Trigonal Ag8CuBi3 from first principles

Ag8CuBi3 was derived from Ag8CuIn3 (P3m1; itself made from Ag by substitution) by replacing In by Bi.

How was it computed?
r2SCAN: meta-GGA DFT (our DFT code), gave the structure
HSE06: hybrid DFT (our DFT code), relaxed for itself
PBEsol: plane-wave DFT (our DFT code), relaxed for itself

Computing times, on virtual CPUs of a shared AMD EPYC server
Method | k-points | One run
r2SCAN (our DFT code) | 11×11×1 | 77 s on 1 CPU
r2SCAN (VASP) | 11×11×1 | not given
PBEsol (our DFT code) | 11×11×1 | 41 s on 1 CPU
MS-B86bl (VASP) | 11×11×1 | not given
r2SCAN+SOC (our DFT code) | 11×11×1 | 1.9 min on 2 CPUs
HISS (our DFT code) | 10×10×1 | 69 s on 8 CPUs
HSE06 (our DFT code) | 10×10×1 | 1.9 min on 8 CPUs
One run is the wall time to compute the 12-atom cell from scratch, at fixed geometry with those k-points, plus any analysis of its bands, orbitals and charges, which differs between methods.

A machine-learned potential finds that this structure, once disturbed, distorts and gains at least 100 meV per atom. HSE06 tends to make a metal's bands too wide and its moments too large, so a GGA is often nearer to measurement. The density of states is a broadened average over interpolated bands, and can be 20% or more from the value at the Fermi level itself.

Where are the atoms?
The crystal is trigonal, P3m1 (No. 156), with a = 3.201 Å, c = 28.528 Å. Its sites are Cu 1a (0, 0, 0.3546); Ag 1a (0, 0, 0.9819), 1c (2/3, 1/3, 0.2892), 1a (0, 0, 0.4947), 1b (1/3, 2/3, 0.4193), 1c (2/3, 1/3, 0.5702), 1a (0, 0, 0.6458), 1a (0, 0, 0.8300), 1c (2/3, 1/3, 0.9059); Bi 1a (0, 0, 0.2015), 1b (1/3, 2/3, 0.0691), 1b (1/3, 2/3, 0.7377).

What is known of its stability?
At 0 K, PBEsol finds a vibration that is very soft or unstable. In r2SCAN it is unstable against its elements.

What does the calculation predict?
Property | Method and value
Formation energy (eV/atom) | r2SCAN gives 0.234, HSE06 gives 0.183, PBEsol gives 0.212
Volume per atom (Å³) | r2SCAN gives 21.10, HSE06 gives 21.20, PBEsol gives 20.17
Density of states within 0.4 eV of E_F (states/eV per atom) | r2SCAN gives 0.34, HSE06 gives 0.32, PBEsol gives 0.36
Highest phonon at Γ (cm⁻¹) | PBEsol gives 210

It has no band gap in r2SCAN. It has none in HISS or HSE06 either. With 15×15×2 k-points in place of 11×11×1, r2SCAN gives a density of states within 0.4 eV of E_F of 0.31 states/eV per atom.